Crystal record: ErNbMo4 (F-43m)

ErNbMo4 was modelled from YNbMo4 (F-43m; itself made from HfW2 by substitution) by replacing Y by Er.

Method
We optimised the atoms and lattice with plane-wave PBEsol in VASP, keeping the symmetry. For comparison we relaxed it with the machine-learned potential PET-OMat-S.

Computing times, on virtual CPUs of a shared server
Method | k-points | One run
PBEsol (VASP) | 9×9×9 | 3.8 min on 8 CPUs
PET-OMat-S | n/a | under 1 s on 1 CPU
One run is the wall time to compute the 6-atom cell from scratch, at fixed geometry with those k-points, plus any analysis of its bands, orbitals and charges, which differs between methods.

The density of states is a broadened average over interpolated bands, and can be 20% or more from the value at the Fermi level itself. PBEsol: The 4f electrons are frozen in the core as in Lu3+, so there are no 4f levels or moments; without U the 4f levels lie too near the Fermi level. The spins were started parallel, and another order may lie lower.

Structure
The crystal is cubic (F-43m). Its primitive cell in POSCAR format:
ErNbMo4
1.0
0 3.7564 3.7564
-3.7564 3.7564 0
-3.7564 0 3.7564
Er Nb Mo
1 1 4
Direct
0.25 0.25 0.25
0 0 0
0.6251 0.1247 0.6251
0.6251 0.6251 0.1247
0.6251 0.6251 0.6251
0.1247 0.6251 0.6251

Stability
At 0 K, PET-OMat-S finds no imaginary vibration in a supercell of 48 atoms. In PBEsol it is unstable against its elements.

Properties
Property | Method and value
Formation energy (eV/atom) | PBEsol gives 0.194, PET-OMat-S gives 0.061
Spin moment per atom (μB) | PBEsol gives 0.42
Volume per atom (Å³) | PBEsol gives 17.67, PET-OMat-S gives 18.34
Bulk modulus (GPa) | PET-OMat-S gives 181
Density of states at E_F (states/eV per atom) | PBEsol gives 3.19

It has no band gap in PBEsol, and the states at the Fermi level are mainly Er f.